Crystal record: CaRh2S6 (P-31m)

CaRh2S6 was built from SrRh2O6 (P-31m) by replacing O by S, then replacing Sr by Ca.

Our DFT code relaxed the cell in r2SCAN, with our DFT code's soft PAW datasets, plane waves to 500 eV, Gaussian smearing of 0.1 eV. A copy was also relaxed with the hybrid HSE06 (our DFT code), PBEsol (our DFT code) and the machine-learned potential PET-OMAD-S.

Computing times, on virtual CPUs of a shared AMD EPYC server
Method | k-points | One run
r2SCAN (our DFT code) | 6×6×7 | 42 s on 1 CPU
r2SCAN (VASP) | 6×6×7 | not given
PBEsol (our DFT code) | 6×6×7 | 24 s on 1 CPU
r2SCAN-L (VASP) | 6×6×7 | not given
r2SCAN+SOC (our DFT code) | 6×6×7 | 65 s on 1 CPU
HSE06 (our DFT code) | 6×6×7 | 35 s on 6 CPUs
PET-OMAD-S | n/a | under 1 s on 1 CPU
PBEsol+DMFT (w2dynamics) | 8×6×6 | not given
One run is the wall time to compute the 9-atom cell from scratch, at fixed geometry with those k-points, plus any analysis of its bands, orbitals and charges, which differs between methods. DMFT's k-points and times are for primitive cells, which can have fewer atoms, and one run covers its bands and all the iterations of its loop.

A machine-learned potential finds that this structure, once disturbed, distorts and gains at least 73 meV per atom. The formation energy's elemental references include the S8 molecule. HSE06 tends to make a metal's bands too wide and its moments too large, so a GGA is often nearer to measurement. The density of states is a broadened average over interpolated bands, and can be 20% or more from the value at the Fermi level itself. A review of the runs doubts the density of states from PBEsol (our DFT code), r2SCAN (our DFT code), r2SCAN-L (VASP) and r2SCAN+SOC (our DFT code), as the average over energy may be far from the value at the Fermi level itself, and can even change the other way.

Method | Formation energy (eV/atom) | Volume per atom (Å³) | Density of states at E_F (states/eV per atom) | Highest phonon at Γ (cm⁻¹)
r2SCAN | −0.663 | 19.26 | 0.42 | n/a
HSE06 | −0.600 | 18.85 | 0.34 | n/a
PBEsol | −0.634 | 18.52 | 0.46 | 345
PET-OMAD-S | −0.619 | 18.13 | n/a | 345

It has no band gap in r2SCAN, and the states at the Fermi level are mainly S p and Rh d. It has none in HSE06 either. Dynamical mean-field theory (PBEsol+DMFT in w2dynamics; U = 4.5 eV and J = 0.67 eV on Rh d; a static U of 3 eV on S p) describes the paramagnet at 600 K. Such results depend on U and J, and some true Mott insulators stay metals. The paramagnet is a Fermi liquid. It has a mass enhancement of 1.0 and no large unscreened d moment.

At 0 K, PBEsol finds it unstable, with imaginary vibration at the zone centre (down to 104i cm⁻¹).

The crystal is trigonal (P-31m). Its primitive cell in extended XYZ format, in Å:
9
Lattice="6.4458 0 0 -3.2229 5.5822 0 0 0 4.8168" pbc="T T T"
S 2.528 0 1.114
S 3.917 0 3.703
S -1.264 2.19 1.114
S -1.959 3.393 3.703
S 1.959 3.393 1.114
S 1.264 2.19 3.703
Ca 0 0 0
Rh 0 3.722 2.408
Rh 3.223 1.861 2.408